Relaxed structures: Sn

Films of Sn with (0001) faces were cut to different thicknesses. Hydrogen caps every broken bond. The in-plane lattice was held at the bulk's, and all atoms relaxed.

The (0001) surface of Sn (P63/mmc), 15.3 Å film, hydrogen-capped, relaxed in PBE (Quantum ESPRESSO):
10
Lattice="4.7047 0 0 -2.3523 4.0744 0 0 0 28.9334" pbc="T T F"
H 2.352 1.358 6.548
Sn 2.352 1.358 8.295
Sn 0 0 9.198
Sn 0 0 12.06
Sn 0 2.716 13.021
Sn 0 2.716 15.912
Sn 0 0 16.873
Sn 0 0 19.735
Sn 2.352 1.358 20.638
H 2.352 1.358 22.385

The (0001) surface of Sn (P63/mmc), 23.0 Å film, hydrogen-capped, relaxed in PBE (Quantum ESPRESSO):
14
Lattice="4.7047 0 0 -2.3523 4.0744 0 0 0 36.594" pbc="T T F"
H 2.352 1.358 6.534
Sn 2.352 1.358 8.281
Sn 0 0 9.183
Sn 0 0 12.045
Sn 0 2.716 13.004
Sn 0 2.716 15.899
Sn 0 0 16.861
Sn 0 0 19.733
Sn 2.352 1.358 20.695
Sn 2.352 1.358 23.59
Sn 0 0 24.549
Sn 0 0 27.411
Sn 0 2.716 28.313
H 0 2.716 30.06
